Crystal record: ScPb2AsO6 (Imm2)

ScPb2AsO6 was built from ScPb2SbO6 (Imm2) by replacing Sb by As.

How was it computed?
The geometry is from PBE (GPAW, 800 eV cutoff) under symmetry constraints.

Computing times, on virtual CPUs of a shared server
Method | k-points | One run
PBE (GPAW) | 6×6×6 | 4.2 min on 6 CPUs
One run is the wall time to compute the 10-atom cell from scratch, at fixed geometry with those k-points, plus any analysis of its bands, orbitals and charges, which differs between methods.

Spin-orbit coupling is left out of the properties listed below, though the crystal holds Pb.

Where are the atoms?
The crystal is orthorhombic (Imm2). Its primitive cell in POSCAR format:
ScPb2AsO6
1.0
-3.9814 -2.83 -2.8115
3.9814 -2.83 2.8115
-3.9814 2.83 2.8115
O Sc As Pb
6 1 1 2
Direct
0.7299 0.9895 0.2596
0.7299 0.4703 0.7404
0.7277 0.9919 0.7358
0.2614 0.9935 0.7322
0.2614 0.5292 0.2678
0.2562 0.9919 0.2642
0.0139 0.0139 0
0.5044 0.0044 0.5
0.2846 0.5325 0.7521
0.7804 0.5325 0.2479

Sc has 6 O at 2.06 to 2.17 Å; As has 6 O at 1.86 to 1.90 Å.

What does the calculation predict?
Band gap (eV): PBE gives 2.49
Formation energy (eV/atom): PBE gives −1.724
Volume per atom (Å³): PBE gives 12.67

In PBE the gap is direct; the valence edge is mainly O p and Pb s; the conduction edge is mainly Sc d, As s and O p.

What is known of its stability?
The machine-learned potential MACE-MPA-0+D3(BJ) relaxes the crystal into a higher symmetry, or very nearly so.